Relaxed structures: Al3AsSb2

One point defect at a time was put into Al3AsSb2: Al vacancy (next to 1 As and 3 Sb); Sb vacancy; As-on-Sb antisite. The perfect cell has 30 atoms. Its lattice was held, and the atoms relaxed.

Al3AsSb2 (Cm), relaxed in r2SCAN (VASP):
{"group": "Cm", "cell": {"a": 7.36, "b": 12.758, "c": 4.254, "beta": 125.31}, "sites": [["Al", "2a", 0.0237, 0.5, 0.0238], ["Al", "4b", 0.4878, 0.3429, 0.9878], ["As", "2a", 0.2478, 0.5, 0.7478], ["Sb", "4b", 0.2515, 0.1652, 0.7514]]}

A neutral Al vacancy (next to 1 As and 3 Sb) in Al3AsSb2 (Cm), 30-atom cell, spin-polarized, relaxed in r2SCAN (VASP):
29
Lattice="6.381 -6.379 3.0032 -6.381 -6.379 -3.0032 8.508 0 -6.0065" pbc="T T T"
Sb 4.254 -8.477 -7.483
Sb 4.261 -4.246 -7.516
Al 0.001 -6.364 -5.828
Al 4.329 -6.363 -5.831
Al 8.455 -6.38 -5.809
As -2.153 -6.395 -4.523
As 2.156 -6.387 -4.517
As 10.639 -6.383 -4.536
Sb 6.304 -2.078 -4.504
Sb 6.382 -10.579 -4.388
As 6.384 -6.449 -4.44
Al -2.105 -8.389 -3.065
Al 2.273 -8.394 -3.067
Al 10.506 -8.372 -3.081
Al 2.102 -4.371 -3.089
Al 6.374 -4.401 -3.116
Al 10.673 -4.37 -3.053
Al -2.11 -4.345 -3.121
Sb 4.556 -8.512 -1.613
Sb 8.236 -8.518 -1.574
Sb 0.075 -8.469 -1.493
Sb -0.018 -4.284 -1.479
Sb 4.254 -4.264 -1.505
Sb 8.505 -4.272 -1.503
Al -0.029 -2.003 -0.068
Al -0.027 -10.723 -0.044
Al 4.271 -6.428 0.096
Al 8.463 -6.405 0.114
As 6.355 -6.364 1.506

A neutral Al vacancy (next to 1 As and 3 Sb) in Al3AsSb2 (Cm), 30-atom cell, spin-polarized, relaxed in PBEsol (VASP) (doubtful):
29
Lattice="6.375 -6.369 2.9972 -6.375 -6.369 -2.9972 8.5 0 -5.9943" pbc="T T T"
Sb 4.256 -8.476 -7.474
Sb 4.247 -4.239 -7.503
Al 8.43 -10.697 -6.011
Al -0.002 -6.314 -5.873
Al 4.359 -6.358 -5.825
Al 8.441 -6.389 -5.789
As -2.143 -6.378 -4.525
As 2.164 -6.358 -4.541
As 10.628 -6.388 -4.529
Sb 6.246 -2.093 -4.485
As 6.39 -6.555 -4.384
Sb 6.374 -10.41 -4.31
Al -2.074 -8.375 -3.059
Al 2.337 -8.372 -3.101
Al 10.42 -8.369 -3.063
Al 2.082 -4.354 -3.087
Al 6.372 -4.435 -3.132
Al -2.104 -4.328 -3.116
Al 10.719 -4.379 -3.037
Sb 4.685 -8.496 -1.631
Sb 8.069 -8.483 -1.57
Sb 0.134 -8.463 -1.502
Sb -0.029 -4.291 -1.459
Sb 4.25 -4.261 -1.514
Sb 8.516 -4.273 -1.516
Al -0.057 -2.006 -0.057
Al 4.268 -6.427 0.096
Al 8.441 -6.385 0.134
As 6.331 -6.343 1.52

A neutral Sb vacancy in Al3AsSb2 (Cm), 30-atom cell, relaxed in r2SCAN (VASP):
29
Lattice="6.381 -6.379 3.0032 -6.381 -6.379 -3.0032 8.508 0 -6.0065" pbc="T T T"
Sb 4.33 -8.482 -7.503
Sb 4.186 -4.219 -7.52
Al 0.051 -6.372 -5.855
Al 8.494 -6.45 -5.86
Al 4.281 -6.339 -5.878
Sb 6.365 -10.61 -4.474
As -2.125 -6.386 -4.548
As 2.201 -6.381 -4.491
As 6.364 -6.368 -4.492
As 10.62 -6.411 -4.547
Sb 6.304 -2.096 -4.495
Al -1.974 -8.403 -3.058
Al 5.76 -8.343 -3.059
Al 10.655 -4.411 -3.096
Al 2.127 -4.322 -3.128
Al 10.467 -8.355 -3.037
Al 2.83 -8.325 -2.991
Al 6.413 -4.343 -3.048
Al -2.132 -4.588 -2.892
Sb 0.316 -8.467 -1.595
Sb 8.175 -8.458 -1.564
Sb 0.035 -4.261 -1.46
Sb 4.25 -4.308 -1.5
Sb 8.582 -4.213 -1.448
Al -0.045 -10.692 -0.138
Al 4.206 -6.539 0.029
Al -0.01 -1.974 -0.044
Al 8.452 -6.382 0.118
As 6.315 -6.384 1.468

A neutral As-on-Sb antisite in Al3AsSb2 (Cm), 30-atom cell, relaxed in r2SCAN (VASP):
30
Lattice="6.381 -6.379 3.0032 -6.381 -6.379 -3.0032 8.508 0 -6.0065" pbc="T T T"
Sb 4.272 -8.489 -7.495
Sb 4.26 -4.264 -7.541
Al 4.272 -6.366 -5.869
Al 8.479 -6.39 -5.862
Al 0.012 -6.395 -5.849
As 10.641 -6.399 -4.559
Sb 6.371 -10.641 -4.46
As 2.159 -6.4 -4.492
As 6.365 -6.395 -4.471
As -2.123 -6.337 -4.512
Sb 6.363 -2.107 -4.509
Al -2.128 -4.244 -3.157
Al -2.104 -8.367 -3.075
Al 10.595 -8.389 -3.092
Al 2.127 -4.378 -3.069
Al 6.389 -4.358 -3.062
Al 10.656 -4.399 -3.09
Al 2.257 -8.389 -2.997
Al 6.261 -8.389 -2.985
Sb 0.043 -8.489 -1.503
As 4.255 -8.476 -1.496
Sb 8.465 -8.489 -1.488
Sb -0.027 -4.265 -1.509
Sb 4.256 -4.283 -1.486
Sb 8.539 -4.256 -1.481
Al -0.028 -10.756 -0.08
Al 0.005 -2.007 -0.073
Al 4.251 -6.483 0.051
Al 8.508 -6.377 0.145
As 6.354 -6.394 1.467

A neutral As-on-Sb antisite in Al3AsSb2 (Cm), 30-atom cell, relaxed in PBEsol (VASP):
30
Lattice="6.375 -6.369 2.9972 -6.375 -6.369 -2.9972 8.5 0 -5.9943" pbc="T T T"
Sb 4.269 -8.478 -7.475
Sb 4.257 -4.257 -7.527
Al 4.269 -6.354 -5.859
Al 8.469 -6.381 -5.852
Al 0.013 -6.387 -5.838
As 10.631 -6.388 -4.556
As 2.157 -6.39 -4.488
As 6.36 -6.385 -4.464
As -2.121 -6.326 -4.506
Sb 6.355 -2.105 -4.502
Sb 6.366 -10.623 -4.448
Al -2.102 -8.352 -3.066
Al 10.582 -8.377 -3.086
Al 2.124 -4.372 -3.061
Al 10.648 -4.394 -3.081
Al 6.383 -4.349 -3.055
Al -2.125 -4.236 -3.15
Al 2.256 -8.376 -2.992
Al 6.255 -8.376 -2.977
Sb 0.045 -8.477 -1.501
As 4.251 -8.464 -1.491
Sb 8.456 -8.477 -1.483
Sb -0.028 -4.259 -1.504
Sb 4.252 -4.274 -1.481
Sb 8.531 -4.248 -1.478
Al -0.029 -10.739 -0.079
Al 0.007 -2.005 -0.07
Al 4.247 -6.472 0.05
Al 8.499 -6.366 0.144
As 6.347 -6.384 1.461
